Crystal record: LiVW2O9 (P-3m1)

The starting structure is that of NaW3O9 (P-3m1), with the W on one of its sites replaced by V, and Na replaced by Li.

VASP relaxed the atoms and the lattice in PBE+U, with PBE PAW potentials (Li_sv, O, V_pv, W_sv), a 520 eV cutoff, Gaussian smearing of 0.05 eV, U = 3.25 eV on V d, U = 6.2 eV on W d and 5×5×4 k-points along the computed cell's own vectors. r2SCAN was run once at that geometry, with no U, from the same starting spins. The spins are collinear and spin–orbit coupling is left out, so no moment has an orbital part. An atom's moment is the part within a sphere round it, so the atoms' moments needn't add up to the cell's.

Computing times, on virtual CPUs of a shared server
Method | k-points | Work | Runs | Total CPU time
PBE+U (VASP) | 5×5×4 | 1 cell of 13 atoms, relaxed | 6 | 3.6 h
r2SCAN (VASP) | 5×5×4 | 1 cell of 13 atoms, fixed geometry | 1 | 11 min
A total includes any relaxation, mostly from another method's geometry, and further runs for band edges, spin states, other properties or references, whose cells and meshes can differ.

A machine-learned potential finds that the relaxed structure, once disturbed, distorts and gains about 38 meV per atom or more. The PBE+U formation energy is against the pure elements, each relaxed by the same method but with no U on V or W. It includes the fitted corrections of Wang et al. (2021) that the Materials Project uses: −0.687 eV for each O, −1.700 eV for each V and −4.438 eV for each W. In a test on known compounds, such values lay typically 0.05 eV per atom from measured enthalpies, and over 0.18 in one case of ten. It doesn't show whether the crystal is stable against other compounds.

The crystal is trigonal (P-3m1). Its 13-atom cell in fractional coordinates:
a, b, c = 5.417, 5.417, 6.594 Å; α, β, γ = 90°, 90°, 120°
Li 0 0 0
O 0.8381 0.1619 0.6675
O 0.5 0.5 0
O 0.1619 0.8381 0.3325
O 0.6762 0.8381 0.3325
O 0.3238 0.1619 0.6675
O 0 0.5 0
O 0.8381 0.6762 0.6675
O 0.5 0 0
O 0.1619 0.3238 0.3325
V 0 0 0.5
W 0.6667 0.3333 0.8214
W 0.3333 0.6667 0.1786

Spin moments in μB, in the same order of atoms:
PBE+U: 0.00 0.00 0.00 0.00 0.00 0.00 0.00 0.00 0.00 0.00 0.00 0.00 0.00
r2SCAN: 0.00 0.00 0.00 0.00 0.00 0.00 0.00 0.00 0.00 0.00 0.00 0.00 0.00

Net spin moment of the 13-atom cell: PBE+U gives 0.00 μB, r2SCAN gives 0.00 μB
Formation energy: PBE+U gives −2.189 eV/atom
Volume: PBE+U gives 12.89 Å³ per atom

In PBE+U the state given has no atom with a moment of 0.1 μB or more, and a gap at the computed k-points. Its spins started with sizes of 3 μB on V and 0.6 μB on W. The crystal was first relaxed from a start with parallel spins, and two other patterns of signs were then tried at that geometry. Both ended with much the same moments as the first. An order that wasn't tried may lie lower. The relaxation kept the symmetry of the atoms and their starting spins. Any distortions of under 0.02 Å were then averaged out.